Relaxed structures: Nb4W2RuCu

One point defect at a time was put into Nb4W2RuCu: Nb vacancy (next to 3 Cu, 1 Ru and 4 W); W vacancy. The perfect cell has 32 atoms. Its lattice was held, and the atoms relaxed.

A neutral Nb vacancy (next to 3 Cu, 1 Ru and 4 W) in Nb4W2RuCu (R-3m), 32-atom cell, relaxed in r2SCAN:
{"group": "R3m", "cell": {"a": 9.01, "c": 22.127}, "sites": [["Cu", "3a", 0, 0, 0.0034], ["Cu", "9b", 0.1728, 0.3456, 0.332], ["Nb", "3a", 0, 0, 0.1266], ["Nb", "3a", 0, 0, 0.3753], ["Nb", "3a", 0, 0, 0.8759], ["Nb", "9b", 0.0023, 0.5012, 0.6236], ["Nb", "9b", 0.1669, 0.3338, 0.7087], ["Nb", "9b", 0.1687, 0.3373, 0.4586], ["Nb", "9b", 0.1701, 0.3403, 0.209], ["Ru", "3a", 0, 0, 0.5002], ["Ru", "9b", 0.1686, 0.3371, 0.8332], ["W", "3a", 0, 0, 0.2512], ["W", "3a", 0, 0, 0.7479], ["W", "9b", 0.0003, 0.5001, 0.749], ["W", "9b", 0.0006, 0.5003, 0.2512]]}

A neutral Nb vacancy (next to 3 Cu, 1 Ru and 4 W) in Nb4W2RuCu (R-3m), 32-atom cell, relaxed in PBEsol:
{"group": "R3m", "cell": {"a": 8.949, "c": 21.969}, "sites": [["Cu", "3a", 0, 0, 0.0032], ["Cu", "9b", 0.1741, 0.3483, 0.3316], ["Nb", "3a", 0, 0, 0.1267], ["Nb", "3a", 0, 0, 0.3752], ["Nb", "3a", 0, 0, 0.8758], ["Nb", "9b", 0.0022, 0.5011, 0.6238], ["Nb", "9b", 0.167, 0.3341, 0.7089], ["Nb", "9b", 0.1686, 0.3371, 0.4585], ["Nb", "9b", 0.1699, 0.3397, 0.2088], ["Ru", "3a", 0, 0, 0.5004], ["Ru", "9b", 0.1684, 0.3369, 0.8332], ["W", "3a", 0, 0, 0.2511], ["W", "3a", 0, 0, 0.7478], ["W", "9b", 0.0002, 0.5001, 0.7491], ["W", "9b", 0.0014, 0.5007, 0.2513]]}

A neutral W vacancy in Nb4W2RuCu (R-3m), 32-atom cell, relaxed in r2SCAN:
{"group": "R3m", "cell": {"a": 9.01, "c": 22.127}, "sites": [["Cu", "3a", 0, 0, 0.9995], ["Cu", "9b", 0.1706, 0.3412, 0.3352], ["Nb", "3a", 0, 0, 0.1281], ["Nb", "3a", 0, 0, 0.3722], ["Nb", "3a", 0, 0, 0.6219], ["Nb", "3a", 0, 0, 0.876], ["Nb", "9b", 0.0029, 0.5015, 0.1256], ["Nb", "9b", 0.0097, 0.5048, 0.8765], ["Nb", "9b", 0.1687, 0.3373, 0.7088], ["Nb", "9b", 0.1731, 0.3462, 0.9563], ["Ru", "3a", 0, 0, 0.499], ["Ru", "9b", 0.0005, 0.5003, 0.4995], ["W", "3a", 0, 0, 0.7481], ["W", "9b", 0.0006, 0.5003, 0.7484], ["W", "9b", 0.1672, 0.3344, 0.5844]]}

A neutral W vacancy in Nb4W2RuCu (R-3m), 32-atom cell, relaxed in PBEsol:
{"group": "R3m", "cell": {"a": 8.949, "c": 21.969}, "sites": [["Cu", "3a", 0, 0, 0.9993], ["Cu", "9b", 0.1708, 0.3416, 0.3353], ["Nb", "3a", 0, 0, 0.1283], ["Nb", "3a", 0, 0, 0.3716], ["Nb", "3a", 0, 0, 0.6219], ["Nb", "3a", 0, 0, 0.8759], ["Nb", "9b", 0.0029, 0.5015, 0.1257], ["Nb", "9b", 0.0097, 0.5049, 0.8765], ["Nb", "9b", 0.1688, 0.3376, 0.7088], ["Nb", "9b", 0.1734, 0.3468, 0.9563], ["Ru", "3a", 0, 0, 0.499], ["Ru", "9b", 0.001, 0.5005, 0.4994], ["W", "3a", 0, 0, 0.748], ["W", "9b", 0.0007, 0.5003, 0.7484], ["W", "9b", 0.1672, 0.3344, 0.5843]]}
